Tetragonal TaTi3V4Si4 from first principles

This crystal was modelled from HfVSi (P4/nmm) by replacing Hf by Ta, then replacing 75% of the Ta by Ti in an ordered pattern.

How was it computed?
r2SCAN: meta-GGA DFT (VASP), gave the structure
PBEsol: plane-wave DFT (GPAW), relaxed for itself
PET-MAD-S 1.6: machine-learned potential, relaxed for itself

Computing times, on virtual CPUs of a shared Intel Xeon server
Method | k-points | One run
r2SCAN (VASP) | 6×6×6 | not given
r2SCAN (GPAW) | 6×6×6 | 12 min on 8 CPUs
PBEsol (GPAW) | 6×6×6 | 3.8 min on 8 CPUs
MS1 (VASP) | 6×6×6 | not given
PET-MAD-S 1.6 | n/a | under 1 s on 1 CPU
One run is the wall time to compute the 12-atom cell from scratch, at fixed geometry with those k-points, plus any analysis of its bands, orbitals and charges, which differs between methods.

The density of states is a broadened average over interpolated bands, and can be 20% or more from the value at the Fermi level itself.

Where are the atoms?
The crystal is tetragonal (I4mm). Its primitive cell in extended XYZ format, in Å:
12
Lattice="-3.5256 3.5256 0 -3.5256 -3.5256 0 3.5256 0 6.9614" pbc="T T T"
Si 1.763 0 5.146
Si -1.763 0 5.146
Si -3.526 -1.763 1.817
Si -3.526 1.763 1.811
V 0 3.523 6.961
V 0 0.003 6.961
V -1.76 1.763 6.961
V 1.76 1.763 6.961
Ti -5.288 0 2.532
Ti -1.763 0 2.532
Ti 0 1.763 4.44
Ta 0 -1.763 4.423

What is known of its stability?
At 0 K, PET-MAD-S 1.6 finds almost no stiffness against one strain.

What does the calculation predict?
Formation energy (eV/atom): r2SCAN gives −0.710, PBEsol gives −0.703, PET-MAD-S 1.6 gives −0.715
Volume per atom (Å³): r2SCAN gives 14.42, PBEsol gives 14.22, PET-MAD-S 1.6 gives 14.41
Density of states within 0.4 eV of E_F (states/eV per atom): r2SCAN gives 0.48, PBEsol gives 0.54

It has no band gap in r2SCAN, and the states at the Fermi level are mainly V d and Ti d.